Relaxed structures: Pt4Pd5In4

In Pt4Pd5In4, one In atom in 8 (site 2 of 2) was replaced by Sn or Pb. All runs used one cell of 26 atoms, in which the atoms and the lattice relaxed.

Pt4Pd5In4 (P-1), relaxed in r2SCAN+rVV10:
{"group": "P-1", "cell": {"a": 4.098, "b": 7.456, "c": 7.457, "alpha": 85.67, "beta": 74.08, "gamma": 74.07}, "sites": [["In", "2i", 0.1341, 0.6358, 0.096], ["In", "2i", 0.2301, 0.9041, 0.6358], ["Pd", "1a", 0, 0, 0], ["Pd", "2i", 0.3086, 0.2486, 0.1345], ["Pd", "2i", 0.4431, 0.8655, 0.2486], ["Pt", "2i", 0.086, 0.3039, 0.5237], ["Pt", "2i", 0.3901, 0.5237, 0.696]]}

Pt4Pd5In4 (P-1), relaxed in HSE06:
{"group": "P-1", "cell": {"a": 4.122, "b": 7.485, "c": 7.486, "alpha": 85.63, "beta": 74.05, "gamma": 74.05}, "sites": [["In", "2i", 0.1315, 0.6377, 0.0993], ["In", "2i", 0.2308, 0.9008, 0.6378], ["Pd", "1a", 0, 0, 0], ["Pd", "2i", 0.3083, 0.2524, 0.1316], ["Pd", "2i", 0.4398, 0.8684, 0.2524], ["Pt", "2i", 0.087, 0.3036, 0.5219], ["Pt", "2i", 0.3907, 0.5219, 0.6963]]}

Sn substituting for In (site 2 of 2) in Pt4Pd5In4 (P-1), 1 in 8, relaxed in r2SCAN:
26
Lattice="-5.1108 -5.0889 -2.0574 5.1122 -5.0897 2.056 -0.0018 0.0012 8.2314" pbc="T T T"
In -1.33 -7.833 -0.014
Pd -3.153 -5.709 0.023
Pt -0.884 -3.969 0.003
Pd -0.614 -1.936 2.049
Pd 0.603 -8.232 2.055
In 2.748 -6.432 2.051
Pt -1.123 -5.974 2.056
Pt 1.121 -4.19 2.067
In -2.753 -3.725 2.052
In -1.327 -7.835 4.127
Pt 0.892 -6.202 4.112
Pd -3.15 -5.711 4.092
Pd 3.152 -4.468 4.116
Pt -0.902 -3.969 4.117
Sn 1.323 -2.37 4.115
Pd 0.008 -0.022 4.115
Pd 0.61 -8.236 6.173
In 2.742 -6.434 6.176
Pt -1.127 -5.969 6.174
Pt 1.121 -4.191 6.164
In -2.759 -3.745 6.18
Pd -0.611 -1.949 6.183
Pt 0.879 -6.183 8.229
Pd 3.156 -4.492 8.227
In 1.364 -2.345 8.231
Pd 0.003 -0.005 8.232

Sn substituting for In (site 2 of 2) in Pt4Pd5In4 (P-1), 1 in 8, relaxed in PBEsol:
26
Lattice="-5.0867 -5.0669 -2.0362 5.0887 -5.0684 2.035 -0.0021 0.0009 8.1477" pbc="T T T"
In -1.342 -7.81 -0.015
Pd -3.132 -5.658 0.02
Pt -0.862 -3.956 0.003
Pd 0.577 -8.191 2.035
In 2.745 -6.422 2.032
Pt -1.117 -5.936 2.035
Pt 1.113 -4.191 2.044
In -2.748 -3.694 2.032
Pd -0.585 -1.934 2.03
In -1.339 -7.809 4.087
Pt 0.871 -6.171 4.07
Pd -3.131 -5.66 4.054
Pd 3.133 -4.472 4.074
Pt -0.88 -3.958 4.074
Sn 1.335 -2.345 4.073
Pd 0.006 -0.017 4.073
Pd 0.585 -8.196 6.11
In 2.739 -6.425 6.112
Pt -1.117 -5.926 6.112
Pt 1.114 -4.191 6.102
In -2.754 -3.71 6.117
Pd -0.583 -1.946 6.118
Pt 0.86 -6.16 8.146
Pd 3.135 -4.499 8.144
In 1.373 -2.327 8.148
Pd 0.003 -0.006 8.148

Sn substituting for In (site 2 of 2) in Pt4Pd5In4 (P-1), 1 in 8, relaxed in r2SCAN+rVV10:
26
Lattice="-5.0839 -5.063 -2.0482 5.0873 -5.0663 2.0479 -0.0019 0.0002 8.1971" pbc="T T T"
In -1.332 -7.798 -0.014
Pd -3.137 -5.669 0.021
Pt -0.875 -3.947 0.003
Pd 0.594 -8.193 2.048
In 2.739 -6.411 2.044
Pt -1.124 -5.946 2.048
In -2.741 -3.698 2.045
Pd -0.601 -1.927 2.041
Pt 1.119 -4.176 2.058
In -1.329 -7.801 4.112
Pt 0.884 -6.174 4.096
Pd -3.135 -5.672 4.079
Pd 3.139 -4.457 4.099
Pt -0.892 -3.947 4.099
Sn 1.33 -2.354 4.098
Pd 0.007 -0.022 4.098
Pd 0.601 -8.198 6.149
Pt -1.122 -5.936 6.149
Pt 1.121 -4.175 6.139
In 2.732 -6.413 6.151
In -2.747 -3.716 6.155
Pd -0.599 -1.939 6.156
Pt 0.873 -6.159 8.197
Pd 3.141 -4.481 8.194
In 1.365 -2.332 8.198
Pd 0.004 -0.006 8.198

Sn substituting for In (site 2 of 2) in Pt4Pd5In4 (P-1), 1 in 8, relaxed in HSE06:
26
Lattice="-5.0991 -5.0801 -2.0649 5.0997 -5.0794 2.0616 -0.0018 0.0026 8.2577" pbc="T T T"
In -1.307 -7.812 -0.016
Pd -3.145 -5.734 0.026
Pt -0.894 -3.965 0.003
Pd 0.005 -0.007 0.001
Pd 0.633 -8.216 2.06
In 2.735 -6.4 2.056
Pt -1.117 -5.974 2.061
Pt 1.114 -4.167 2.075
In -2.742 -3.738 2.058
Pd -0.643 -1.933 2.057
In -1.303 -7.816 4.139
Pt 0.9 -6.182 4.123
Pd -3.141 -5.735 4.1
Pd 3.141 -4.424 4.129
Pt -0.909 -3.964 4.129
Sn 1.299 -2.371 4.128
Pd 0.009 -0.027 4.128
Pd 0.638 -8.219 6.191
In 2.728 -6.4 6.195
Pt -1.12 -5.966 6.192
Pt 1.113 -4.169 6.181
In -2.747 -3.758 6.199
Pd -0.64 -1.945 6.201
Pt 0.887 -6.163 8.255
Pd 3.147 -4.452 8.253
In 1.341 -2.344 8.256

Pb substituting for In (site 2 of 2) in Pt4Pd5In4 (P-1), 1 in 8, relaxed in r2SCAN:
26
Lattice="-5.1445 -5.1363 -2.0533 5.1162 -5.1077 2.0526 -0.0035 0.0005 8.2205" pbc="T T T"
In -1.35 -7.887 -0.014
Pd -3.171 -5.713 -0.012
Pt -0.892 -4.009 0.001
Pd -0.002 -0.005 0
Pt 1.12 -4.242 2.031
In -2.78 -3.764 2.044
Pd -0.628 -1.966 2.023
Pd 0.567 -8.272 2.056
In 2.738 -6.468 2.051
Pt -1.101 -5.985 2.051
Pd -0.042 -10.228 4.111
In -1.346 -7.87 4.123
Pt 0.88 -6.228 4.111
Pd -3.179 -5.725 4.128
Pd 3.164 -4.522 4.115
Pt -0.945 -4.012 4.116
Pb 1.333 -2.364 4.114
Pd 0.589 -8.28 6.162
In 2.748 -6.48 6.165
Pt -1.153 -6.018 6.171
Pt 1.084 -4.268 6.184
In -2.789 -3.769 6.179
Pd -0.637 -1.971 6.198
Pt 0.874 -6.249 8.214
Pd 3.153 -4.508 8.209
In 1.357 -2.361 8.215

Pb substituting for In (site 2 of 2) in Pt4Pd5In4 (P-1), 1 in 8, relaxed in PBEsol:
26
Lattice="-5.1123 -5.1086 -2.0347 5.092 -5.0877 2.0334 -0.0022 0.0011 8.1417" pbc="T T T"
In -1.356 -7.861 -0.018
Pd -3.146 -5.662 -0.014
Pt -0.869 -3.991 0
Pd -0.001 -0.006 0
Pd 0.547 -8.231 2.037
In 2.735 -6.457 2.032
Pt -1.1 -5.95 2.031
Pt 1.11 -4.239 2.016
In -2.768 -3.729 2.025
Pd -0.599 -1.96 2.007
Pd -0.034 -10.18 4.071
In -1.354 -7.844 4.087
Pt 0.863 -6.198 4.071
Pd -3.154 -5.67 4.087
Pd 3.145 -4.525 4.073
Pt -0.912 -3.997 4.074
Pb 1.35 -2.34 4.073
Pd 0.571 -8.236 6.102
In 2.747 -6.468 6.106
Pt -1.135 -5.969 6.111
Pt 1.09 -4.256 6.122
In -2.776 -3.73 6.118
Pd -0.604 -1.965 6.135
Pt 0.856 -6.216 8.136
Pd 3.134 -4.517 8.134
In 1.369 -2.342 8.139

Pb substituting for In (site 2 of 2) in Pt4Pd5In4 (P-1), 1 in 8, relaxed in r2SCAN+rVV10:
26
Lattice="-5.113 -5.1068 -2.0453 5.0911 -5.0849 2.0455 -0.0027 -0.0002 8.1883" pbc="T T T"
In -1.348 -7.85 -0.015
Pd -3.152 -5.674 -0.012
Pt -0.882 -3.984 0.001
Pd -0.001 -0.005 0
Pd 0.56 -8.231 2.05
In 2.73 -6.447 2.044
Pt -1.103 -5.955 2.044
Pt 1.118 -4.226 2.026
In -2.765 -3.734 2.037
Pd -0.614 -1.955 2.017
Pd -0.035 -10.177 4.095
In -1.346 -7.835 4.109
Pt 0.874 -6.201 4.096
Pd -3.16 -5.685 4.111
Pd 3.15 -4.51 4.097
Pt -0.93 -3.988 4.099
Pb 1.34 -2.349 4.096
Pd 0.583 -8.24 6.139
In 2.739 -6.458 6.142
Pt -1.144 -5.982 6.147
Pt 1.091 -4.245 6.159
In -2.772 -3.74 6.154
Pd -0.621 -1.959 6.171
Pt 0.869 -6.219 8.184
Pd 3.14 -4.498 8.18
In 1.361 -2.347 8.185

Pb substituting for In (site 2 of 2) in Pt4Pd5In4 (P-1), 1 in 8, relaxed in HSE06:
26
Lattice="-5.1257 -5.1216 -2.0624 5.1019 -5.0968 2.0598 -0.0034 0.0021 8.253" pbc="T T T"
In -1.323 -7.86 -0.016
Pd -3.158 -5.735 -0.008
Pt -0.901 -4 0.001
Pd -0.001 -0.006 0.001
Pt 1.107 -4.22 2.044
Pd -0.653 -1.96 2.038
Pd 0.602 -8.25 2.062
In 2.727 -6.434 2.057
Pt -1.104 -5.987 2.058
In -2.763 -3.77 2.053
In -1.319 -7.848 4.138
Pt 0.888 -6.209 4.125
Pd -3.163 -5.743 4.137
Pd 3.152 -4.478 4.128
Pt -0.944 -4.004 4.131
Pb 1.312 -2.365 4.128
Pd 0.621 -8.258 6.185
In 2.731 -6.441 6.19
Pt -1.141 -6.01 6.193
Pd 5.092 -5.087 6.186
Pt 1.083 -4.236 6.204
In -2.771 -3.78 6.201
Pd -0.66 -1.964 6.216
Pt 0.882 -6.219 8.247
Pd 3.143 -4.468 8.244
In 1.334 -2.359 8.249
